Computed properties of TiPtCu (P-6m2)

This crystal was derived from NbPtCu (P-6m2) by replacing Nb by Ti.

How was it computed?
The geometry is from r2SCAN (our DFT code, 500 eV cutoff) under symmetry constraints. Values from the hybrid HSE06 (our DFT code) follow a separate relaxation.

Computing times, on virtual CPUs of a shared Intel Xeon server
Method | k-points | One run
r2SCAN (our DFT code) | 9×9×13 | 33 s on 1 CPU
SCAN+rVV10 (VASP) | 9×9×13 | not given
r2SCAN+SOC (our DFT code) | 9×9×13 | 56 s on 1 CPU
HSE06 (our DFT code) | 7×7×11 | 50 s on 2 CPUs
One run is the wall time to compute the 3-atom cell from scratch, at fixed geometry with those k-points, plus any analysis of its bands, orbitals and charges, which differs between methods.

The plasma energy is the unscreened one, from the bands' slopes on the Fermi surface, which was sampled on a fine grid of its own, and not on the k-mesh. It is not the plasmon's energy, which is shifted by transitions between bands. Among metals that have been measured, Drude fits to optical data mostly come within 10% of such values for simple and noble metals. They are up to about 40% lower for transition metals and their compounds, and lower still for strongly correlated ones. The mean over directions is a root mean square. Spin-orbit coupling can matter with Pt: in tests on metals with 5d elements, it lowered the plasma energy by 5% typically and 17% at most. The product ρλ of resistivity and mean free path follows from the Fermi surface alone, which was sampled on a fine grid of its own, and not on the k-mesh. It assumes one mean free path λ for all electrons, and gives neither ρ nor λ by itself. The smaller it is, the less resistivity a thin film's or wire's surfaces add. As a guide to real films it is rough: among metals that have been measured, fits to resistivity against thickness match it for some, and are larger for most, at times tenfold. The mean over directions is a harmonic one, and can be far from the value in any one direction: here the values in the basal plane and along c differ by a factor of up to 1.7. Spin-orbit coupling can matter with Pt: in tests on W and Pt, it raised ρλ by 10 to 25%. HSE06 tends to make a metal's bands too wide and its moments too large, so a GGA is often nearer to measurement.

Where are the atoms?
data_TiPtCu
_symmetry_space_group_name_H-M 'P-6m2'
_symmetry_Int_Tables_number 187
_cell_length_a 4.307
_cell_length_b 4.307
_cell_length_c 2.692
_cell_angle_alpha 90
_cell_angle_beta 90
_cell_angle_gamma 120
loop_
_atom_site_label
_atom_site_fract_x
_atom_site_fract_y
_atom_site_fract_z
Cu1 0.6667 0.3333 0.5
Ti1 0 0 0
Pt1 0.3333 0.6667 0.5

What is known of its stability?
At 0 K, PBEsol in our DFT code finds an imaginary vibration in a supercell of 240 atoms, which may only come from too few k-points, though PBEsol in the program GPAW finds no imaginary vibration at the zone centre.

What does the calculation predict?
Formation energy (eV/atom): r2SCAN gives −0.533, HSE06 gives −0.524
Volume per atom (Å³): r2SCAN gives 14.42, HSE06 gives 14.44
Drude plasma energy (mean over directions), in eV: r2SCAN gives 6.02
Resistivity times mean free path, ρλ (mean over directions), in 10⁻¹⁶ Ω m²: r2SCAN gives 6.5

It has no band gap in r2SCAN. It has none in HSE06 either.